Relaxed structures from a DFT study of interstitial W in TeO2 (P41212)

They can include metastable forms and reference structures, such as a clean host or a free molecule. Learned potentials proposed many of the starting structures, and made any amorphous part.

A periodic cell (O32Te16W), relaxed in HSE06:
49
Lattice="-9.6885 0 0 0 -9.6885 0 -4.8443 -4.8443 7.7035" pbc="T T T"
Te -4.547 -9.719 0.089
W -7.966 -8.048 0.122
O -8.794 -6.446 0.122
Te -4.659 -4.648 0.055
O -3.127 -6.039 0.441
O -2.753 -1.028 0.443
O -8.18 -1.295 0.478
O -4.146 -8.431 1.411
O -8.885 -3.835 1.428
O -3.922 -3.581 1.376
Te -2.571 -7.106 1.886
Te -2.421 -2.259 1.921
Te -7.462 -2.248 1.891
O -8.184 -8.488 1.954
Te -6.773 -7.071 2.368
O -10.84 -5.601 2.358
O -5.95 -5.15 2.36
O -6.266 -10.329 2.512
O -10.892 -10.241 2.542
O -3.885 -11.284 2.833
O -3.635 -6.418 3.247
O -8.62 -11.48 3.319
O -8.281 -6.33 3.417
Te -9.709 -5.035 3.739
Te -9.66 -9.757 3.849
Te -5.017 -9.925 3.854
Te -4.907 -4.821 3.897
O -11.677 -3.23 4.046
O -11.309 -8.525 4.454
O -6.698 -3.838 4.457
O -6.558 -8.854 4.778
O -5.492 -6.214 4.995
O -5.422 -11.25 5.129
O -10.374 -6.057 5.172
Te -12.057 -11.572 5.315
O -10.205 -10.874 5.343
Te -7.231 -12.284 5.738
Te -11.899 -7.375 5.799
Te -7.084 -7.401 5.802
O -13.572 -4.147 6.266
O -8.661 -4.003 6.285
O -13.237 -8.971 6.364
O -8.435 -8.868 6.372
O -6.275 -12.903 7.238
O -5.903 -7.696 7.233
O -10.827 -7.873 7.258
O -11.154 -13.619 7.548
Te -4.859 -9.435 7.622
Te -5.147 -4.893 7.57

A periodic cell (O32Te16W, charge +6), relaxed in HSE06:
49
Lattice="-9.6885 0 0 0 -9.6885 0 -4.8443 -4.8443 7.7035" pbc="T T T"
O -8.038 -6.222 0.147
Te -4.637 -9.66 0.156
Te -0.375 -0.257 0.323
O -8.166 -1.167 0.481
O -2.943 -1.245 0.48
O -3.165 -5.927 0.563
O -8.94 -8.614 1.327
O -8.911 -3.683 1.312
O -4.154 -3.529 1.394
O -4.16 -8.469 1.493
Te -2.502 -2.624 1.698
Te -7.492 -2.306 1.843
Te -2.588 -7.019 1.998
O -10.711 -10.21 2.202
O -6.063 -10.34 2.416
O -10.886 -5.521 2.396
Te -6.969 -7.117 2.659
O -6.05 -5.492 2.684
O -8.543 -11.396 3.272
O -3.294 -11.354 3.289
O -3.705 -6.498 3.433
O -8.505 -6.61 3.505
Te -9.615 -9.683 3.696
Te -4.997 -9.807 3.838
Te -9.834 -4.954 3.833
Te -4.896 -4.913 4.149
O -11.522 -3.666 4.127
O -6.573 -8.203 4.246
O -11.262 -8.548 4.293
O -6.553 -3.773 4.562
Te -12.022 -11.784 4.921
O -10.352 -10.919 4.968
O -5.487 -10.899 5.233
O -10.394 -6.017 5.26
O -5.514 -6.11 5.441
Te -11.862 -7.41 5.692
Te -7.25 -7.233 5.904
Te -7.183 -12.411 5.97
O -13.303 -8.973 6.152
O -8.377 -8.934 6.227
O -13.59 -13.643 6.376
O -8.524 -4.148 6.363
O -10.8 -7.97 7.154
O -6.106 -7.913 7.249
O -11.001 -13.055 7.381
O -6.173 -12.987 7.483
Te -4.744 -9.485 7.532
Te -9.519 -9.52 7.617
W -12.728 -12.807 7.665

A periodic cell (O32Te16W, charge +6), relaxed in HSE06:
49
Lattice="-9.6885 0 0 0 -9.6885 0 -4.8443 -4.8443 7.7035" pbc="T T T"
Te -9.514 -4.753 0.023
Te -4.634 -4.829 0.002
Te -4.2 -0.059 0.004
O -3.011 -6.14 0.434
O -7.968 -1.48 0.526
O -2.993 -1.483 0.477
O -8.051 -6.062 0.645
W -7.525 -9.445 0.66
O -3.87 -8.651 1.472
O -4.091 -3.841 1.519
O -8.768 -8.757 1.628
O -9.006 -3.739 1.615
O -6.221 -9.912 2.027
Te -2.496 -7.003 1.991
Te -2.565 -2.345 2.135
Te -7.321 -6.743 2.225
Te -7.465 -2.711 2.16
O -6.195 -5.175 2.435
O -11.102 -10.447 2.545
O -11.136 -5.379 2.567
O -3.992 -11.344 3.155
O -3.929 -6.487 3.181
O -8.481 -11.421 3.384
O -8.643 -6.38 3.47
Te -5.013 -9.573 3.555
Te -4.75 -4.761 3.611
Te -10.011 -9.865 3.926
Te -9.995 -4.932 3.991
O -6.707 -3.397 4.031
O -6.532 -8.208 4.193
O -11.473 -8.563 4.375
O -11.745 -3.59 4.454
O -5.84 -10.597 4.912
O -5.555 -5.603 5.231
Te -7.164 -11.895 5.434
O -10.501 -11.034 5.395
O -10.482 -6.052 5.379
Te -7.198 -7.625 5.847
Te -12.088 -12.123 5.86
Te -11.927 -7.548 5.904
O -8.278 -9.202 6.269
O -13.107 -9.166 6.415
O -5.647 -12.56 6.468
O -7.74 -4.299 6.489
O -13.329 -4.375 6.707
Te -5.597 -4.712 6.924
O -5.814 -7.977 7.053
O -10.631 -8.064 7.165
O -11.196 -13.059 7.349

A periodic cell (O32Te16W, charge +2), relaxed in HSE06:
49
Lattice="-9.6885 0 0 0 -9.6885 0 -4.8443 -4.8443 7.7035" pbc="T T T"
Te -4.625 -9.649 0.099
W -8.084 -9.304 0.052
Te -9.475 -4.719 0.086
Te -1.113 -9.244 0.2
O -7.77 -1.324 0.263
O -2.937 -6.189 0.444
O -8.127 -6.169 0.638
O -3.344 -1.344 0.703
O -4.214 -8.468 1.495
O -3.978 -3.779 1.503
O -8.901 -3.655 1.541
O -8.178 -8.693 1.729
Te -2.574 -7.16 2.001
Te -2.503 -2.431 2.015
Te -7.153 -6.833 2.102
Te -7.292 -2.543 2.231
O -10.963 -10.378 2.414
O -6.238 -5.081 2.4
O -6.006 -10.487 2.483
O -10.875 -5.629 2.473
O -8.558 -11.317 3.224
O -3.919 -6.399 3.249
O -3.51 -11.594 3.526
O -8.408 -6.544 3.468
Te -9.852 -9.823 3.828
Te -4.933 -4.866 3.828
Te -5.085 -9.675 3.867
Te -9.796 -5.071 3.903
O -6.886 -3.305 4.061
O -11.396 -3.651 4.225
O -6.485 -8.327 4.27
O -11.437 -8.625 4.383
O -10.377 -11.013 5.202
O -5.739 -5.879 5.159
O -5.784 -10.686 5.268
O -10.385 -6.147 5.306
Te -12.123 -12.148 5.447
Te -7.323 -11.963 5.647
Te -7.011 -7.328 5.827
Te -11.891 -7.562 5.852
O -13.32 -4.117 5.953
O -8.243 -9.071 6.315
O -8.469 -13.723 6.425
O -13.109 -9.139 6.419
O -5.871 -12.743 6.472
O -5.793 -7.891 7.108
O -10.665 -8.072 7.184
O -11.389 -13.085 7.254
Te -9.391 -9.59 7.679

A periodic cell (O32Te16W, charge +1, net moment 1 μB), relaxed in HSE06:
49
Lattice="-9.6885 0 0 0 -9.6885 0 -4.8443 -4.8443 7.7035" pbc="T T T"
O -8.548 -6.553 0.129
Te -4.724 -4.562 0.119
W -8.137 -8.346 0.469
O -7.87 -0.891 0.485
O -3.043 -5.696 0.596
O -3.128 -0.935 0.58
O -4.324 -8.1 1.216
O -8.643 -3.763 1.258
O -4.255 -3.354 1.484
Te -2.518 -6.979 1.847
Te -7.311 -2.132 1.761
Te -2.567 -2.203 1.891
O -8.585 -8.607 2.233
O -10.623 -5.754 2.319
O -5.874 -5.434 2.347
O -10.831 -10.35 2.381
O -6.039 -10.267 2.476
Te -6.728 -7.239 2.518
O -8.479 -11.441 3.211
O -3.534 -11.262 3.346
O -3.468 -6.359 3.326
O -8.153 -6.41 3.575
Te -9.689 -9.846 3.756
Te -9.632 -5.113 3.791
Te -4.851 -4.922 3.909
Te -5.006 -9.813 3.979
O -11.528 -3.696 4.113
O -11.391 -8.566 4.307
O -6.672 -3.859 4.438
O -6.603 -8.96 4.918
O -5.391 -6.312 4.995
O -5.457 -11.247 5.12
O -10.325 -11.105 5.183
O -10.344 -6.151 5.186
Te -11.949 -12.097 5.362
Te -7.245 -12.179 5.544
Te -11.932 -7.431 5.672
Te -7.062 -7.436 5.913
O -13.318 -9.11 6.166
O -8.635 -4.011 6.197
O -4.003 -4.128 6.333
O -8.511 -8.726 6.461
O -11.323 -13.031 6.986
O -6.387 -12.667 7.194
O -10.96 -7.938 7.2
O -5.924 -7.756 7.357
Te -5.501 -4.716 7.415
Te -14.388 -9.585 7.638
Te -9.568 -14.298 7.699

A periodic cell (O32Te16W), relaxed in HSE06:
49
Lattice="-9.6885 0 0 0 -9.6885 0 -4.8443 -4.8443 7.7035" pbc="T T T"
Te -4.453 -4.457 0.127
O -7.435 -5.979 0.219
O -8.018 -1.065 0.628
O -3.386 -1.027 0.725
O -2.796 -5.729 0.775
O -9.207 -8.178 0.958
W -6.104 -6.717 0.996
O -4.449 -8.022 1.201
O -9.034 -3.562 1.348
O -4.429 -3.557 1.789
Te -7.539 -2.339 1.904
Te -2.604 -2.238 1.986
Te -7.62 -8.461 2.077
Te -2.369 -6.954 2.113
O -11.063 -10.497 2.38
O -5.92 -10.418 2.492
O -10.559 -5.836 2.618
O -5.874 -5.757 2.612
O -8.544 -11.38 3.378
O -3.588 -11.494 3.548
O -3.457 -6.363 3.526
Te -9.84 -9.748 3.801
Te -4.874 -9.836 3.911
Te -4.849 -4.871 3.934
O -8.34 -6.601 3.972
Te -9.585 -5.117 4.105
O -6.16 -8.234 4.189
O -11.356 -3.589 4.193
O -6.67 -3.584 4.202
O -11.395 -8.353 4.412
O -10.482 -10.825 5.187
O -8.433 -9.124 5.206
O -5.651 -10.832 5.31
O -5.552 -5.849 5.362
Te -11.978 -12.15 5.516
Te -7.369 -7.54 5.468
O -10.46 -5.946 5.535
Te -7.223 -12.227 5.623
Te -12.026 -7.398 5.891
O -13.362 -8.963 6.219
O -13.251 -4.217 6.161
O -8.455 -4.262 6.273
O -10.735 -12.634 6.912
O -6.094 -12.872 6.965
O -6.18 -8.312 7.138
O -10.967 -8.035 7.296
Te -4.876 -4.706 7.387
Te -4.842 -9.494 7.612
Te -9.628 -14.374 7.696

A periodic cell (O32Te16W, charge -1, net moment 1 μB), relaxed in HSE06:
49
Lattice="-9.6885 0 0 0 -9.6885 0 -4.8443 -4.8443 7.7035" pbc="T T T"
Te -4.557 -9.716 0.048
W -7.851 -8 0.123
Te -4.666 -4.664 0.059
O -8.798 -6.37 0.194
O -3.13 -6.055 0.425
O -2.798 -1.062 0.43
O -8.132 -1.291 0.479
O -4.128 -8.44 1.384
O -3.941 -3.642 1.418
O -8.853 -3.826 1.471
Te -2.557 -7.13 1.858
Te -2.441 -2.25 1.932
Te -7.464 -2.239 1.905
O -8.282 -8.463 1.959
Te -6.809 -7.162 2.417
O -10.851 -5.597 2.371
O -5.95 -5.243 2.362
O -6.314 -10.261 2.546
O -10.98 -10.24 2.58
O -3.962 -11.283 2.768
O -3.616 -6.463 3.232
O -8.665 -11.469 3.302
O -8.3 -6.311 3.438
Te -9.709 -9.753 3.849
Te -9.714 -5.04 3.754
Te -5.003 -9.917 3.851
Te -4.889 -4.866 3.878
O -11.773 -3.153 4.021
O -6.679 -3.856 4.425
O -11.327 -8.499 4.469
O -6.497 -8.9 4.889
O -5.455 -6.264 4.973
O -5.412 -11.287 5.088
O -10.399 -6.046 5.186
Te -12.154 -11.515 5.318
O -10.273 -10.861 5.337
Te -7.214 -12.281 5.687
Te -11.929 -7.375 5.835
Te -7.023 -7.394 5.852
O -13.493 -4.258 6.221
O -8.57 -4.068 6.258
O -13.218 -8.976 6.402
O -8.444 -8.847 6.398
O -6.234 -12.824 7.188
O -11.039 -13.507 7.35
O -10.832 -7.873 7.276
O -5.874 -7.66 7.28
Te -5.107 -4.805 7.535
Te -14.514 -9.492 7.678

A periodic cell (O32Te16W, charge -2), relaxed in HSE06:
49
Lattice="-9.6885 0 0 0 -9.6885 0 -4.8443 -4.8443 7.7035" pbc="T T T"
W -7.905 -8.666 0.214
Te -4.604 -4.73 0.166
O -8.106 -6.595 0.284
Te -5.19 -9.389 0.37
O -7.822 -1.12 0.429
O -3.057 -5.999 0.737
O -3.356 -1.002 0.859
O -8.788 -3.635 1.172
O -4.092 -3.576 1.542
O -4.498 -8.19 1.608
O -8.923 -8.562 1.681
Te -7.356 -2.347 1.79
Te -2.547 -2.204 1.972
Te -2.582 -7.173 2.134
Te -7.336 -6.655 2.146
O -5.921 -5.22 2.054
O -5.944 -10.466 2.483
O -10.969 -10.353 2.609
O -10.773 -5.951 2.635
O -8.476 -11.421 3.155
O -3.53 -11.565 3.539
O -3.622 -6.514 3.532
Te -9.63 -9.764 3.747
Te -5.162 -9.683 3.999
Te -5.054 -4.936 3.978
Te -9.752 -5.286 4.129
O -11.017 -3.429 4.117
O -6.225 -6.376 4.221
O -6.557 -3.559 4.215
O -6.892 -8.778 4.359
O -11.302 -8.429 4.379
O -8.872 -7.049 4.589
O -9.919 -10.833 5.264
Te -11.787 -11.954 5.355
O -5.48 -10.828 5.408
O -10.955 -5.774 5.479
Te -7.431 -12.401 5.677
Te -7.307 -7.457 5.728
Te -11.972 -7.528 5.866
O -13.014 -13.333 5.997
O -8.543 -4.178 5.963
O -12.866 -9.379 6.337
O -5.425 -8.055 6.548
O -8.144 -9.001 6.605
O -6.231 -12.962 7.058
O -10.929 -12.713 7.072
Te -5.406 -5.075 7.072
O -10.707 -7.935 7.203
Te -14.361 -9.559 7.448

A periodic cell (O32Te16W, charge +6), relaxed in DD-RSH-CAM:
49
Lattice="-9.6885 0 0 0 -9.6885 0 -4.8443 -4.8443 7.7035" pbc="T T T"
O -8.045 -6.221 0.134
Te -4.63 -9.645 0.163
Te -0.356 -0.23 0.329
O -8.205 -1.164 0.512
O -2.967 -1.218 0.52
O -3.17 -5.899 0.593
O -8.931 -8.608 1.308
O -8.893 -3.676 1.292
O -4.147 -3.508 1.366
O -4.164 -8.45 1.469
Te -2.53 -2.593 1.692
Te -7.527 -2.298 1.838
Te -2.607 -6.99 1.999
O -10.696 -10.175 2.191
O -6.077 -10.339 2.44
O -10.9 -5.547 2.419
Te -6.995 -7.107 2.666
O -6.074 -5.509 2.74
O -8.571 -11.395 3.245
O -3.276 -11.376 3.29
O -3.72 -6.474 3.405
O -8.524 -6.599 3.479
Te -9.634 -9.7 3.687
Te -5.017 -9.809 3.831
Te -9.85 -4.979 3.828
O -11.509 -3.687 4.133
O -6.585 -8.179 4.242
Te -4.902 -4.946 4.158
O -11.237 -8.559 4.307
O -6.528 -3.823 4.638
Te -12.019 -11.823 4.908
O -10.389 -10.934 4.913
O -5.487 -10.891 5.205
O -10.403 -6.033 5.235
O -5.48 -6.153 5.424
Te -11.827 -7.431 5.683
Te -7.2 -7.239 5.902
Te -7.177 -12.447 5.994
O -13.281 -8.958 6.175
O -8.335 -8.91 6.26
O -13.61 -13.654 6.41
O -8.526 -4.127 6.395
O -10.765 -7.98 7.114
O -6.069 -7.916 7.216
O -11.015 -13.073 7.375
O -6.18 -13.003 7.492
Te -14.415 -9.458 7.524
Te -9.491 -9.498 7.607
W -12.725 -12.793 7.658

A periodic cell (O32Te16W, charge +5, net moment 1 μB), relaxed in DD-RSH-CAM:
49
Lattice="-9.6885 0 0 0 -9.6885 0 -4.8443 -4.8443 7.7035" pbc="T T T"
W -7.898 -9.25 0.047
Te -4.655 -4.797 0.126
Te -9.387 -4.652 0.133
Te -4.525 -9.651 0.245
O -7.553 -1.254 0.52
O -3.095 -6.056 0.604
O -7.971 -5.867 0.719
O -3.181 -1.327 0.697
O -8.778 -8.462 1.333
O -8.931 -3.399 1.425
O -4.049 -3.695 1.518
O -4.083 -8.463 1.584
Te -2.38 -2.423 1.964
Te -2.566 -7.046 2.063
Te -7.296 -6.823 2.155
Te -7.292 -2.407 2.173
O -10.941 -10.423 2.266
O -6.132 -5.288 2.521
O -6.021 -10.458 2.584
O -10.961 -5.538 2.556
O -8.506 -11.255 3.272
O -3.809 -6.419 3.372
O -3.329 -11.49 3.544
O -8.541 -6.497 3.464
Te -9.873 -9.773 3.622
Te -4.836 -4.818 3.774
Te -5.209 -9.66 4.024
Te -9.861 -5.015 3.966
O -6.753 -3.351 4.199
O -11.431 -8.545 4.304
O -11.477 -3.673 4.301
O -6.705 -8.474 4.354
O -10.485 -10.935 4.999
Te -12.101 -11.912 5.207
O -5.711 -5.73 5.209
O -10.429 -6.098 5.341
O -5.713 -10.823 5.387
Te -7.254 -12.083 5.703
Te -11.838 -7.552 5.823
Te -7.461 -7.665 5.879
O -13.408 -4.234 6.124
O -8.304 -9.282 6.39
O -13.156 -9.083 6.384
O -8.384 -4.162 6.515
O -6.004 -12.915 6.86
Te -5.883 -5.123 7.024
O -10.582 -8.112 7.076
O -6.066 -7.772 7.068
O -11.292 -13.123 7.595

A periodic cell (O32Te16W, charge +4), relaxed in DD-RSH-CAM:
49
Lattice="-9.6885 0 0 0 -9.6885 0 -4.8443 -4.8443 7.7035" pbc="T T T"
Te -4.657 -4.79 0.092
Te -9.405 -4.641 0.148
Te -4.577 -9.574 0.216
O -7.524 -1.206 0.466
O -3.063 -6.043 0.594
O -7.956 -5.861 0.729
O -3.372 -1.288 0.785
O -8.767 -8.493 1.257
O -8.936 -3.407 1.447
O -4.157 -8.372 1.549
O -4.105 -3.723 1.503
Te -2.485 -2.365 2.031
Te -2.561 -7.04 2.055
Te -7.274 -6.855 2.133
Te -7.28 -2.42 2.241
O -11.008 -10.415 2.348
O -6.021 -10.503 2.619
O -10.949 -5.557 2.552
O -6.133 -5.354 2.576
O -8.53 -11.26 3.269
O -8.525 -6.581 3.445
O -3.762 -6.411 3.397
O -3.44 -11.585 3.591
Te -9.912 -9.801 3.718
Te -4.81 -4.824 3.798
Te -5.122 -9.754 4.041
Te -9.835 -5.026 3.951
O -11.304 -3.566 4.227
O -6.798 -3.332 4.183
O -11.462 -8.538 4.321
O -6.591 -8.489 4.371
O -10.441 -10.92 5.113
O -10.431 -6.082 5.331
O -5.639 -5.721 5.259
Te -12.101 -12.051 5.371
O -5.677 -10.857 5.416
Te -7.27 -12.112 5.75
Te -11.861 -7.552 5.837
O -13.284 -4.053 5.837
Te -7.354 -7.667 5.874
O -8.284 -9.241 6.383
O -13.165 -9.042 6.409
O -8.453 -13.747 6.476
O -5.988 -12.948 6.856
O -10.597 -8.113 7.074
O -5.977 -7.84 7.077
Te -5.81 -5.162 7.108
O -11.418 -13.067 7.275
W -12.867 -14.137 7.622

A periodic cell (O32Te16W, charge +3, net moment 1 μB), relaxed in DD-RSH-CAM:
49
Lattice="-9.6885 0 0 0 -9.6885 0 -4.8443 -4.8443 7.7035" pbc="T T T"
Te -4.691 -4.786 0.072
Te -9.412 -4.671 0.126
Te -4.579 -9.558 0.168
O -3.099 -6.037 0.592
O -7.662 -1.329 0.581
O -7.914 -5.834 0.694
O -3.359 -1.259 0.68
O -8.609 -8.38 1.282
O -4.148 -8.39 1.524
O -4.154 -3.705 1.469
O -8.983 -3.457 1.459
Te -2.592 -2.333 2.042
Te -2.592 -7.016 2.065
Te -7.332 -6.946 2.075
Te -7.333 -2.444 2.191
O -11.038 -10.436 2.455
O -10.989 -5.51 2.526
O -6.112 -10.488 2.579
O -6.165 -5.335 2.6
O -8.555 -11.366 3.33
O -3.693 -11.521 3.43
O -8.584 -6.586 3.385
O -3.778 -6.398 3.396
Te -9.882 -9.859 3.787
Te -4.876 -4.787 3.789
Te -9.846 -5.007 3.909
Te -5.065 -9.848 3.954
O -11.299 -3.451 4.186
O -6.73 -3.401 4.268
O -11.439 -8.56 4.361
O -6.576 -8.543 4.377
O -10.328 -10.912 5.262
O -10.467 -6.038 5.298
O -5.589 -5.705 5.322
O -5.625 -10.889 5.385
Te -12.01 -12.075 5.526
Te -7.207 -12.118 5.763
Te -11.885 -7.546 5.833
Te -7.295 -7.684 5.852
O -13.197 -4.032 5.854
O -8.306 -9.208 6.383
O -13.166 -9.015 6.409
O -8.409 -4.084 6.458
O -5.952 -12.925 6.936
O -11.328 -12.913 7.142
O -10.63 -8.071 7.093
O -5.951 -7.886 7.09
Te -5.703 -5.129 7.16
W -12.807 -14.226 7.604

A periodic cell (O32Te16W, charge +1, net moment 1 μB), relaxed in DD-RSH-CAM:
49
Lattice="-9.6885 0 0 0 -9.6885 0 -4.8443 -4.8443 7.7035" pbc="T T T"
O -8.434 -6.217 0.464
O -3.065 -1.158 0.471
O -2.775 -6.425 0.577
W -4.744 -6.652 0.726
O -8.218 -1.142 0.678
O -4.055 -3.521 1.097
O -4.223 -8.523 1.213
O -6.057 -5.776 1.398
O -9.33 -8.495 1.532
O -8.916 -3.684 1.458
Te -7.85 -7.288 1.849
Te -2.668 -2.379 1.878
Te -7.508 -2.306 1.889
Te -2.232 -7.175 2.261
O -11.14 -10.413 2.474
O -6.234 -10.277 2.457
O -11.056 -5.543 2.728
O -3.903 -6.568 2.778
O -3.869 -11.562 3.162
O -8.666 -11.417 3.324
O -8.626 -6.557 3.346
Te -4.982 -9.845 3.721
Te -9.91 -9.978 3.752
Te -5.192 -4.804 3.92
Te -9.846 -4.972 4.094
O -6.145 -8.278 4.316
O -6.714 -3.557 4.332
O -11.63 -8.23 4.399
O -11.374 -3.71 4.56
O -10.561 -10.895 5.202
O -5.574 -10.896 5.157
O -10.391 -6.087 5.446
O -5.403 -5.87 5.504
Te -12.044 -12.241 5.826
Te -7.009 -12.103 5.767
Te -6.82 -7.365 5.772
Te -12.224 -7.327 5.909
O -13.31 -9.007 6.3
O -8.483 -4.24 6.254
O -7.515 -9.187 6.417
O -12.967 -13.784 6.742
O -5.798 -12.805 6.937
Te -9.312 -9.088 7.081
O -10.729 -12.523 7.177
O -5.677 -7.637 7.241
O -11.299 -7.753 7.448
Te -14.462 -14.408 7.644
Te -9.455 -4.989 7.608
Te -14.486 -9.414 7.691

A periodic cell (O32Te16W), relaxed in DD-RSH-CAM:
49
Lattice="-9.6885 0 0 0 -9.6885 0 -4.8443 -4.8443 7.7035" pbc="T T T"
Te -4.633 -4.629 0.041
Te -4.548 -9.687 0.098
W -7.947 -8.029 0.137
O -8.754 -6.439 0.099
O -3.142 -6.022 0.469
O -8.18 -1.266 0.505
O -2.786 -1.031 0.455
O -3.928 -3.561 1.347
O -4.121 -8.429 1.406
O -8.898 -3.816 1.406
Te -2.591 -7.081 1.89
Te -7.485 -2.223 1.9
Te -2.459 -2.245 1.904
O -8.17 -8.445 1.952
Te -6.798 -7.032 2.382
O -10.864 -5.604 2.365
O -5.94 -5.152 2.403
O -6.298 -10.355 2.542
O -10.945 -10.269 2.569
O -3.914 -11.299 2.818
O -3.651 -6.405 3.234
O -8.649 -11.467 3.291
O -8.307 -6.269 3.359
Te -9.734 -5.043 3.718
Te -9.706 -9.784 3.836
Te -5.027 -9.979 3.85
Te -4.913 -4.852 3.924
O -11.713 -3.204 4.031
O -11.293 -8.54 4.469
O -6.685 -3.887 4.502
O -6.503 -8.889 4.802
O -5.484 -6.231 5.011
O -5.444 -11.303 5.092
O -10.379 -6.075 5.126
Te -12.066 -11.575 5.303
O -10.232 -10.88 5.306
Te -7.209 -12.319 5.738
Te -11.861 -7.388 5.792
Te -7.044 -7.446 5.789
O -13.554 -4.144 6.312
O -8.646 -3.993 6.318
O -13.212 -8.937 6.384
O -8.391 -8.883 6.383
O -6.253 -12.91 7.222
O -10.779 -7.883 7.212
O -5.896 -7.716 7.22
O -11.142 -13.577 7.584
Te -4.824 -9.423 7.61
Te -5.133 -4.872 7.586

A periodic cell (O32Te16W, charge +6), relaxed in DD-RSH-CAM:
49
Lattice="-9.6885 0 0 0 -9.6885 0 -4.8443 -4.8443 7.7035" pbc="T T T"
Te -4.615 -4.814 -0.001
Te -9.498 -4.745 0.024
O -3.018 -6.107 0.47
O -2.987 -1.457 0.499
O -7.944 -1.472 0.556
W -7.517 -9.431 0.668
O -8.056 -6.032 0.683
O -3.857 -8.625 1.435
O -4.103 -3.818 1.486
O -8.752 -8.745 1.621
O -9.015 -3.721 1.582
O -6.215 -9.884 2.034
Te -2.52 -6.973 2.003
Te -7.497 -2.706 2.149
Te -2.608 -2.327 2.134
Te -7.336 -6.717 2.237
O -6.2 -5.192 2.468
O -11.135 -10.477 2.589
O -11.149 -5.389 2.592
O -4.027 -11.32 3.108
O -3.942 -6.447 3.164
O -8.497 -11.424 3.353
Te -5.042 -9.58 3.543
O -8.647 -6.342 3.457
Te -4.771 -4.758 3.615
Te -10.038 -9.892 3.934
Te -10.017 -4.945 4.001
O -6.72 -3.401 4.021
O -6.531 -8.237 4.219
O -11.462 -8.613 4.42
O -11.74 -3.628 4.499
O -5.854 -10.622 4.861
O -5.536 -5.576 5.222
O -10.499 -6.1 5.336
Te -7.134 -11.921 5.413
O -10.518 -11.073 5.369
Te -12.081 -12.143 5.861
Te -7.188 -7.663 5.855
Te -11.901 -7.574 5.91
O -8.253 -9.199 6.299
O -5.629 -12.575 6.416
O -13.079 -9.152 6.463
O -7.692 -4.302 6.509
O -13.332 -4.384 6.728
Te -5.571 -4.696 6.901
O -5.796 -8.005 7.024
O -10.599 -8.08 7.132
O -11.22 -13.042 7.355
Te -9.002 -4.884 7.7

A periodic cell (O32Te16W, charge +2), relaxed in DD-RSH-CAM:
49
Lattice="-9.6885 0 0 0 -9.6885 0 -4.8443 -4.8443 7.7035" pbc="T T T"
W -8.073 -9.303 0.044
Te -4.601 -9.628 0.113
Te -9.436 -4.694 0.094
Te -1.098 -9.246 0.189
O -7.75 -1.304 0.287
O -2.938 -6.159 0.49
O -8.089 -6.106 0.664
O -3.363 -1.304 0.723
O -4.204 -8.439 1.473
O -3.985 -3.749 1.486
O -8.888 -3.632 1.529
O -8.155 -8.638 1.678
Te -2.588 -7.133 2.019
Te -2.542 -2.397 2.017
Te -7.161 -6.806 2.107
Te -7.311 -2.516 2.229
O -11 -10.384 2.436
O -6.235 -5.084 2.433
O -6.045 -10.477 2.509
O -10.894 -5.653 2.505
O -8.585 -11.289 3.168
O -3.911 -6.353 3.21
O -8.415 -6.522 3.441
O -3.536 -11.611 3.497
Te -9.894 -9.856 3.833
Te -4.946 -4.874 3.824
Te -5.124 -9.706 3.885
Te -9.82 -5.091 3.911
O -6.933 -3.282 4.048
O -6.489 -8.368 4.303
O -11.407 -3.69 4.258
O -11.427 -8.663 4.428
O -5.746 -5.922 5.1
O -10.387 -11.065 5.171
O -5.804 -10.731 5.258
O -10.383 -6.185 5.281
Te -12.113 -12.192 5.468
Te -7.323 -11.992 5.636
Te -6.978 -7.355 5.83
Te -11.859 -7.586 5.866
O -13.327 -4.123 5.965
O -8.458 -13.721 6.445
O -5.895 -12.805 6.432
O -8.19 -9.051 6.372
O -13.068 -9.122 6.46
O -5.729 -7.906 7.057
O -11.406 -13.063 7.199
O -10.623 -8.082 7.158
Te -9.361 -9.573 7.689

A periodic cell (O32Te16W, charge +1, net moment 1 μB), relaxed in DD-RSH-CAM:
49
Lattice="-9.6885 0 0 0 -9.6885 0 -4.8443 -4.8443 7.7035" pbc="T T T"
Te -4.673 -9.442 0.019
Te -4.717 -4.528 0.101
O -8.493 -6.504 0.151
W -8.121 -8.321 0.466
O -7.865 -0.857 0.512
O -3.099 -5.707 0.6
O -3.145 -0.925 0.574
O -4.274 -8.128 1.248
O -8.643 -3.738 1.231
O -4.239 -3.341 1.448
Te -2.54 -6.955 1.837
Te -7.327 -2.09 1.771
Te -2.587 -2.198 1.869
O -8.553 -8.544 2.232
O -10.709 -5.671 2.307
O -10.858 -10.359 2.397
O -5.868 -5.469 2.413
O -6.085 -10.273 2.514
Te -6.826 -7.226 2.565
O -8.507 -11.436 3.179
O -3.557 -11.27 3.293
O -3.487 -6.388 3.312
O -8.245 -6.271 3.431
Te -9.735 -9.877 3.77
Te -9.709 -5.076 3.767
Te -4.857 -4.969 3.925
Te -5.006 -9.879 3.976
O -11.577 -3.671 4.13
O -11.359 -8.626 4.359
O -6.648 -3.928 4.49
O -6.508 -9.084 5.013
O -5.353 -6.334 5.042
O -5.437 -11.345 5.05
O -10.329 -11.121 5.143
O -10.391 -6.165 5.111
Te -11.955 -12.089 5.373
Te -7.2 -12.218 5.531
Te -11.914 -7.459 5.669
Te -7.009 -7.511 5.871
O -13.273 -9.098 6.197
O -8.613 -3.984 6.245
O -13.681 -4.101 6.374
O -8.483 -8.726 6.469
O -11.329 -12.995 6.961
O -6.358 -12.658 7.172
O -10.912 -7.913 7.17
O -5.95 -7.753 7.341
Te -5.483 -4.68 7.433
Te -14.335 -9.594 7.642
